Computed properties of Cu2CdPbSe4 (P4mm)

Cu2CdPbSe4 was modelled from Mg2CdSnO4 (P4mm; itself made from SnO by substitution) by replacing Sn by Pb, then replacing Mg by Cu, then replacing O by Se.

The geometry is from rev-vdW-DF2 (VASP, 520 eV cutoff) under symmetry constraints.

Computing times, on virtual CPUs of a shared server
Method | k-points | One run
rev-vdW-DF2 (VASP) | 8×8×4 | 2 min on 6 CPUs
r2SCAN+rVV10 (VASP) | 8×8×4 | 9.5 min on 4 CPUs
One run is the wall time to compute the 8-atom cell from scratch, at fixed geometry with those k-points, plus any analysis of its bands, orbitals and charges, which differs between methods.

The cell's proportions changed by 24% as it relaxed. A machine-learned potential finds that this structure, once disturbed, distorts and gains at least 161 meV per atom. The density of states is a broadened average over interpolated bands, and can be 20% or more from the value at the Fermi level itself.

Tetragonal, P4mm (No. 99), with a = 4.941 Å, c = 7.886 Å
Se 2c (0, 1/2, 0.998), 2c (0, 1/2, 0.530)
Cu 1a (0, 0, 0.526), 1b (1/2, 1/2, 0.939)
Cd 1a (0, 0, 0.151)
Pb 1b (1/2, 1/2, 0.329)

Formation energy (eV/atom): rev-vdW-DF2 gives −0.057
Volume per atom (Å³): rev-vdW-DF2 gives 24.06
Density of states at E_F (states/eV per atom): rev-vdW-DF2 gives 0.44

It has no band gap in rev-vdW-DF2, and the states at the Fermi level are mainly Se p.